Relaxed structures: Au5Ag

In Au5Ag, every Ag atom was replaced by Cu, Cd or In. Each began in the structure of Au5Ag, and the atoms and the lattice relaxed within its symmetry.

Au5Ag (P-62m), relaxed in LDA (VASP):
{"group": "P-62m", "cell": {"a": 4.917, "c": 4.744}, "sites": [["Ag", "1a", 0, 0, 0], ["Au", "2c", "1/3", "2/3", 0], ["Au", "3g", 0, 0.6667, 0.5]]}

Au5Ag (P-62m), relaxed in r2SCAN+SOC (our DFT code):
{"group": "P-62m", "cell": {"a": 4.988, "c": 4.831}, "sites": [["Ag", "1a", 0, 0, 0], ["Au", "2c", "1/3", "2/3", 0], ["Au", "3g", 0, 0.6658, 0.5]]}

Au5Cu (P-62m), relaxed in LDA (VASP):
{"group": "P-62m", "cell": {"a": 4.859, "c": 4.651}, "sites": [["Au", "2c", "1/3", "2/3", 0], ["Au", "3g", 0, 0.6729, 0.5], ["Cu", "1a", 0, 0, 0]]}

Au5Cd (P-62m), relaxed in PBEsol (our DFT code):
{"group": "P-62m", "cell": {"a": 5.021, "c": 4.763}, "sites": [["Au", "2c", "1/3", "2/3", 0], ["Au", "3g", 0, 0.6646, 0.5], ["Cd", "1a", 0, 0, 0]]}

Au5Cd (P-62m), relaxed in LDA (VASP):
{"group": "P-62m", "cell": {"a": 4.984, "c": 4.73}, "sites": [["Au", "2c", "1/3", "2/3", 0], ["Au", "3g", 0, 0.6646, 0.5], ["Cd", "1a", 0, 0, 0]]}

Au5Cd (P-62m), relaxed in r2SCAN+SOC (our DFT code):
{"group": "P-62m", "cell": {"a": 5.058, "c": 4.793}, "sites": [["Au", "2c", "1/3", "2/3", 0], ["Au", "3g", 0, 0.6644, 0.5], ["Cd", "1a", 0, 0, 0]]}

Au5In (P-62m), relaxed in r2SCAN+SOC (our DFT code):
{"group": "P-62m", "cell": {"a": 5.077, "c": 4.804}, "sites": [["Au", "2c", "1/3", "2/3", 0], ["Au", "3g", 0, 0.667, 0.5], ["In", "1a", 0, 0, 0]]}

Au5Cu (P-62m), held on the lattice of Au5Ag, relaxed in r2SCAN (our DFT code):
{"group": "P-62m", "cell": {"a": 5.001, "c": 4.851}, "sites": [["Au", "2c", "1/3", "2/3", 0], ["Au", "3g", 0, 0.6736, 0.5], ["Cu", "1a", 0, 0, 0]]}

Au5Cu (P-62m), held on the lattice of Au5Ag, relaxed in PBEsol (our DFT code):
{"group": "P-62m", "cell": {"a": 4.955, "c": 4.783}, "sites": [["Au", "2c", "1/3", "2/3", 0], ["Au", "3g", 0, 0.6726, 0.5], ["Cu", "1a", 0, 0, 0]]}

Au5Cu (P-62m), held on the lattice of Au5Ag, relaxed in LDA (VASP):
{"group": "P-62m", "cell": {"a": 4.917, "c": 4.745}, "sites": [["Au", "2c", "1/3", "2/3", 0], ["Au", "3g", 0, 0.6726, 0.5], ["Cu", "1a", 0, 0, 0]]}

Au5Cu (P-62m), held on the lattice of Au5Ag, relaxed in r2SCAN+SOC (our DFT code):
{"group": "P-62m", "cell": {"a": 4.988, "c": 4.831}, "sites": [["Au", "2c", "1/3", "2/3", 0], ["Au", "3g", 0, 0.6731, 0.5], ["Cu", "1a", 0, 0, 0]]}
